Relaxed structures: Si2CGe

Hydrostatic pressure was applied to Si2CGe. The atoms and the lattice relaxed at each pressure.

Si2CGe (P-6m2), unstable to distortion according to a learned potential, relaxed in rVV10:
{"group": "P-6m2", "cell": {"a": 3.647, "c": 7.704}, "sites": [["C", "1b", 0, 0, 0.5], ["Ge", "1a", 0, 0, 0], ["Si", "1c", "1/3", "2/3", 0], ["Si", "1f", "2/3", "1/3", 0.5]]}

Si2CGe (P-6m2), at 1 GPa, relaxed in rVV10:
{"group": "P-6m2", "cell": {"a": 3.638, "c": 7.324}, "sites": [["C", "1b", 0, 0, 0.5], ["Ge", "1a", 0, 0, 0], ["Si", "1c", "1/3", "2/3", 0], ["Si", "1f", "2/3", "1/3", 0.5]]}

Si2CGe (P-6m2), at 2 GPa, relaxed in rVV10:
{"group": "P-6m2", "cell": {"a": 3.631, "c": 7.057}, "sites": [["C", "1b", 0, 0, 0.5], ["Ge", "1a", 0, 0, 0], ["Si", "1c", "1/3", "2/3", 0], ["Si", "1f", "2/3", "1/3", 0.5]]}

Si2CGe (P-6m2), at 3 GPa, relaxed in rVV10:
{"group": "P-6m2", "cell": {"a": 3.625, "c": 6.836}, "sites": [["C", "1b", 0, 0, 0.5], ["Ge", "1a", 0, 0, 0], ["Si", "1c", "1/3", "2/3", 0], ["Si", "1f", "2/3", "1/3", 0.5]]}
